Computed properties of Mo3Ge2Si4 (C222)

Mo3Ge2Si4 was built from Ta3Ge2Si4 (C222; itself made from TaSi2 by substitution) by replacing Ta by Mo.

Our DFT code relaxed the cell in r2SCAN, with our DFT code's soft PAW datasets, plane waves to 500 eV, Gaussian smearing of 0.1 eV. A copy was also relaxed with the hybrid HSE06 (our DFT code), PBEsol (our DFT code) and the machine-learned potential SevenNet-l3i5.

Computing times, on virtual CPUs of a shared Intel Xeon server
Method | k-points | One run
r2SCAN (our DFT code) | 8×8×5 | 2.1 min on 1 CPU
r2SCAN (VASP) | 8×8×5 | not given
PBEsol (our DFT code) | 8×8×5 | 68 s on 1 CPU
OFR2 (VASP) | 8×8×5 | not given
HSE06 (our DFT code) | 8×8×5 | 2 min on 6 CPUs
SevenNet-l3i5 | n/a | under 1 s on 1 CPU
One run is the wall time to compute the 9-atom cell from scratch, at fixed geometry with those k-points, plus any analysis of its bands, orbitals and charges, which differs between methods.

{"space_group": "C222 (No. 21)", "abc_angstrom": [4.665, 8.054, 6.645], "angles": [90, 90, 90], "sites": [["Si", "8l", 0.2493, 0.0807, 0.1629], ["Ge", "4h", 0, 0.1644, 0.5], ["Mo", "2c", 0, 0.5, 0.5], ["Mo", "4k", 0.25, 0.75, 0.1621]]}

Property | r2SCAN | HSE06 | PBEsol | SevenNet-l3i5
Band gap (eV) | 0.07 | 0.43 | 0.00 | n/a
Formation energy (eV/atom) | −0.287 | −0.367 | −0.430 | −0.346
Volume per atom (Å³) | 13.87 | 13.72 | 13.76 | 14.27
Bulk modulus (GPa) | n/a | n/a | 207 | 196
Harmonic-mean electron mass (m_e) | n/a | 0.425 | n/a | n/a
Shear modulus (GPa) | n/a | n/a | 143 | 59
Debye temperature from elasticity (K) | n/a | n/a | 609 | 399
Highest TO phonon at Γ (cm⁻¹) | n/a | n/a | 409 | 357

At 0 K, PBEsol finds no imaginary vibration at the zone centre.